Computed properties of Sc2RuZn2 (I4/mmm)

The starting structure is a calculated one, made by putting other elements into a structure from the Materials Project or the Crystallography Open Database and relaxing it with the learned potential PET-OMat.

The geometry is from r2SCAN (our DFT code, 500 eV cutoff) under symmetry constraints. Values from the hybrid HSE06 (our DFT code), PBEsol (our DFT code) and the machine-learned potential PET-OMat-S follow a separate relaxation.

Computing times, on virtual CPUs of a shared AMD EPYC server
Method | k-points | One run
r2SCAN (our DFT code) | 12×12×12 | 48 s on 1 CPU
PBEsol (our DFT code) | 12×12×12 | 36 s on 1 CPU
r2SCAN+SOC (our DFT code) | 12×12×12 | 69 s on 2 CPUs
TM (VASP) | 12×12×12 | not given
HSE06 (our DFT code) | 10×10×10 | 34 s on 8 CPUs
PET-OMat-S | n/a | under 1 s on 1 CPU
PBEsol+DMFT (w2dynamics) | 12×12×12 | not given
One run is the wall time to compute the 5-atom cell from scratch, at fixed geometry with those k-points, plus any analysis of its bands, orbitals and charges, which differs between methods. DMFT's k-points and times are for primitive cells, which can have fewer atoms, and one run covers its bands and all the iterations of its loop.

HSE06 tends to make a metal's bands too wide and its moments too large, so a GGA is often nearer to measurement. The density of states is a broadened average over interpolated bands, and can be 20% or more from the value at the Fermi level itself.

Property | Method and value
Formation energy (eV/atom) | r2SCAN gives −0.475, HSE06 gives −0.538, PBEsol gives −0.423, PET-OMat-S gives −0.433
Volume per atom (Å³) | r2SCAN gives 16.89, HSE06 gives 17.28, PBEsol gives 16.48, PET-OMat-S gives 17.24
Bulk modulus (GPa) | PBEsol gives 107, PET-OMat-S gives 96
Density of states at E_F (states/eV per atom) | r2SCAN gives 0.28, HSE06 gives 0.22, PBEsol gives 0.32
Highest phonon at Γ (cm⁻¹) | r2SCAN gives 312, HSE06 gives 319, PBEsol gives 309, PET-OMat-S gives 311

It has no band gap in r2SCAN. It has none in HSE06 either. Dynamical mean-field theory (PBEsol+DMFT in w2dynamics; U = 4.7 eV and J = 0.62 eV on Ru d) describes the paramagnet at 600 K. Such results depend on U and J. The paramagnet is a Fermi liquid. It has a mass enhancement of 1.0 and no large unscreened d moment.

At 0 K, r2SCAN finds no imaginary vibration at the zone centre.

The crystal is tetragonal (I4/mmm). Its primitive cell in extended XYZ format, in Å:
5
Lattice="0 -3.2476 0 -3.2476 0 0 1.6238 -1.6238 -8.0063" pbc="T T T"
Sc -1.624 -1.624 -1.511
Sc 0 -3.248 -6.496
Zn -1.624 -1.624 -4.635
Zn 0 -3.248 -3.371
Ru 0 0 0